Relaxed structures: MgRh3B

The amount of Ga in MgRh3B was varied, by putting it in place of one B atom in cells of 40 and 20 atoms. In each cell the atoms and the lattice relaxed.

MgRh3B (Pm-3m), relaxed in WC (GPAW):
{"group": "Pm-3m", "cell": {"a": 4.073}, "sites": [["B", "1b", 0.5, 0.5, 0.5], ["Mg", "1a", 0, 0, 0], ["Rh", "3c", 0, 0.5, 0.5]]}

MgRh3B (Pm-3m), relaxed in LAK (VASP):
{"group": "Pm-3m", "cell": {"a": 4.123}, "sites": [["B", "1b", 0.5, 0.5, 0.5], ["Mg", "1a", 0, 0, 0], ["Rh", "3c", 0, 0.5, 0.5]]}

MgRh3B (Pm-3m), relaxed in mBEEF (VASP):
{"group": "Pm-3m", "cell": {"a": 4.044}, "sites": [["B", "1b", 0.5, 0.5, 0.5], ["Mg", "1a", 0, 0, 0], ["Rh", "3c", 0, 0.5, 0.5]]}

MgRh3B (Pm-3m), relaxed in HSE06 (our DFT code):
{"group": "Pm-3m", "cell": {"a": 4.053}, "sites": [["B", "1b", 0.5, 0.5, 0.5], ["Mg", "1a", 0, 0, 0], ["Rh", "3c", 0, 0.5, 0.5]]}

Ga substituting for B in MgRh3B (Pm-3m), 25% Ga, relaxed in r2SCAN (our DFT code):
{"group": "R3m", "cell": {"a": 12.026, "c": 6.794}, "sites": [["B", "9b", 0.0593, 0.5296, 0.0387], ["Ga", "3a", 0, 0, 0.8492], ["Mg", "3a", 0, 0, 0.4643], ["Mg", "9b", 0.025, 0.5125, 0.4983], ["Rh", "9b", 0.0753, 0.1506, 0.1453], ["Rh", "9b", 0.2222, 0.1111, 0.8516], ["Rh", "18c", 0.0832, 0.3878, 0.1676]]}

Ga substituting for B in MgRh3B (Pm-3m), 25% Ga, relaxed in PBEsol (our DFT code):
{"group": "R3m", "cell": {"a": 11.935, "c": 6.818}, "sites": [["B", "9b", 0.0583, 0.5291, 0.0337], ["Ga", "3a", 0, 0, 0.8438], ["Mg", "3a", 0, 0, 0.4615], ["Mg", "9b", 0.0216, 0.5108, 0.5015], ["Rh", "9b", 0.0754, 0.1507, 0.1416], ["Rh", "9b", 0.222, 0.444, 0.5194], ["Rh", "18c", 0.083, 0.3886, 0.1712]]}

Ga substituting for B in MgRh3B (Pm-3m), 25% Ga, relaxed in WC (GPAW):
{"group": "R3m", "cell": {"a": 11.992, "c": 6.84}, "sites": [["B", "9b", 0.0597, 0.5298, 0.0359], ["Ga", "3a", 0, 0, 0.8429], ["Mg", "3a", 0, 0, 0.4603], ["Mg", "9b", 0.0219, 0.5109, 0.5011], ["Rh", "9b", 0.0754, 0.1508, 0.1421], ["Rh", "9b", 0.2218, 0.4437, 0.519], ["Rh", "18c", 0.0833, 0.3886, 0.1706]]}

Ga substituting for B in MgRh3B (Pm-3m), 25% Ga, relaxed in LAK (VASP):
{"group": "R3m", "cell": {"a": 12.247, "c": 6.854}, "sites": [["B", "9b", 0.0507, 0.5253, 0.0329], ["Ga", "3a", 0, 0, 0.8546], ["Mg", "3a", 0, 0, 0.4662], ["Mg", "9b", 0.0297, 0.5149, 0.4987], ["Rh", "9b", 0.0756, 0.1512, 0.1526], ["Rh", "9b", 0.2218, 0.1109, 0.8572], ["Rh", "18c", 0.0845, 0.3905, 0.1626]]}

Ga substituting for B in MgRh3B (Pm-3m), 25% Ga, relaxed in mBEEF (VASP):
{"group": "R3m", "cell": {"a": 11.916, "c": 6.82}, "sites": [["B", "9b", 0.051, 0.5255, 0.026], ["Ga", "3a", 0, 0, 0.8462], ["Mg", "3a", 0, 0, 0.4626], ["Mg", "9b", 0.02, 0.51, 0.5044], ["Rh", "9b", 0.0756, 0.1512, 0.1448], ["Rh", "9b", 0.2211, 0.1106, 0.8534], ["Rh", "18c", 0.0836, 0.3915, 0.171]]}

Ga substituting for B in MgRh3B (Pm-3m), 25% Ga, relaxed in HSE06 (our DFT code):
{"group": "R3m", "cell": {"a": 11.996, "c": 6.79}, "sites": [["B", "9b", 0.045, 0.5225, 0.0222], ["Ga", "3a", 0, 0, 0.8582], ["Mg", "3a", 0, 0, 0.4676], ["Mg", "9b", 0.0229, 0.5114, 0.5036], ["Rh", "9b", 0.0759, 0.1517, 0.1519], ["Rh", "9b", 0.2204, 0.1102, 0.8557], ["Rh", "18c", 0.0849, 0.3937, 0.1659]]}
